Magnetic moments of NaVGe2O6 (C2/c)

The starting structure is Crystallography Open Database 1533144.

VASP relaxed the atoms and the lattice in PBE+U, with PBE PAW potentials (O, Na_pv, V_pv, Ge_d), a 520 eV cutoff, Gaussian smearing of 0.05 eV, U = 3.25 eV on V d and 4×4×4 k-points along the computed cell's own vectors. r2SCAN was run once at that geometry, with no U, from the same starting spins. The spins are collinear and spin–orbit coupling is left out, so no moment has an orbital part. An atom's moment is the part within a sphere round it, so the atoms' moments needn't add up to the cell's. In a test, such moments on V to Ni lay typically 0.2 to 0.4 μB from measured ordered moments. In a test, a search of spin orders like the one below ended with antiparallel spins for three in four known antiferromagnets, and with parallel ones for seven in eight ferromagnets.

Computing times, on virtual CPUs of a shared Intel Xeon server
Method | k-points | Work | Runs | Total CPU time
PBE+U (VASP) | 4×4×4 | 1 cell of 20 atoms, relaxed | 5 | 2.4 h
r2SCAN (VASP) | 4×4×4 | 1 cell of 20 atoms, fixed geometry | 1 | 36 min
A total includes any relaxation, mostly from another method's geometry, and further runs for band edges, spin states, other properties or references, whose cells and meshes can differ.

The PBE+U formation energy is against the pure elements, each relaxed by the same method but with no U on V. It includes the fitted corrections of Wang et al. (2021) that the Materials Project uses: −0.687 eV for each O and −1.700 eV for each V. In a test on known compounds, such values lay typically 0.05 eV per atom from measured enthalpies, and over 0.18 in one case of ten. It doesn't show whether the crystal is stable against other compounds.

The crystal is monoclinic (C2/c). Its 20-atom cell in extended XYZ format, in Å:
20
Lattice="5.088 -4.4761 -0.0027 5.088 4.4761 -0.0027 -1.5858 0 5.3623" pbc="T T T"
O 5.418 -2.058 3.656
O 2.379 -2.058 4.382
O 3.172 2.058 1.701
O 6.211 2.058 0.975
O 2.639 0.756 4.643
O 5.158 0.756 3.395
O 5.951 -0.756 0.714
O 3.432 -0.756 1.961
O -0.153 0.141 5.337
O 7.95 0.141 2.701
O 8.743 -0.141 0.019
O 0.64 -0.141 2.656
Na 3.899 2.744 4.019
Na 4.692 -2.744 1.338
V 3.899 -0.843 4.019
V 4.692 0.843 1.338
Ge 0.949 0.852 4.124
Ge 6.848 0.852 3.914
Ge 7.641 -0.852 1.233
Ge 1.742 -0.852 1.443

Spin moments in μB, in the same order of atoms:
PBE+U: −0.01 −0.01 −0.01 −0.01 0.00 0.00 0.00 0.00 0.00 0.00 0.00 0.00 0.00 0.00 1.90 1.90 0.01 0.01 0.01 0.01
r2SCAN: −0.01 −0.01 −0.01 −0.01 0.00 0.00 0.00 0.00 0.00 0.00 0.00 0.00 0.00 0.00 1.85 1.85 0.01 0.01 0.01 0.01

Property | Method and value
Net spin moment of the 20-atom cell | PBE+U gives 4.00 μB, r2SCAN gives 4.00 μB
Formation energy | PBE+U gives −2.263 eV/atom
Volume | PBE+U gives 12.21 Å³ per atom

In PBE+U the state given has parallel spins, and a gap at the computed k-points. Its spins started with sizes of 3 μB on V. The crystal was first relaxed from a start with parallel spins, and one other pattern of signs was then tried at that geometry. The first state is the one given. The other had antiparallel spins that cancel, and lay within 1 meV per atom of V of it, above or below. So small a difference leaves the true order open. The relaxation kept the symmetry of the atoms and their starting spins. Any distortions of under 0.02 Å were then averaged out.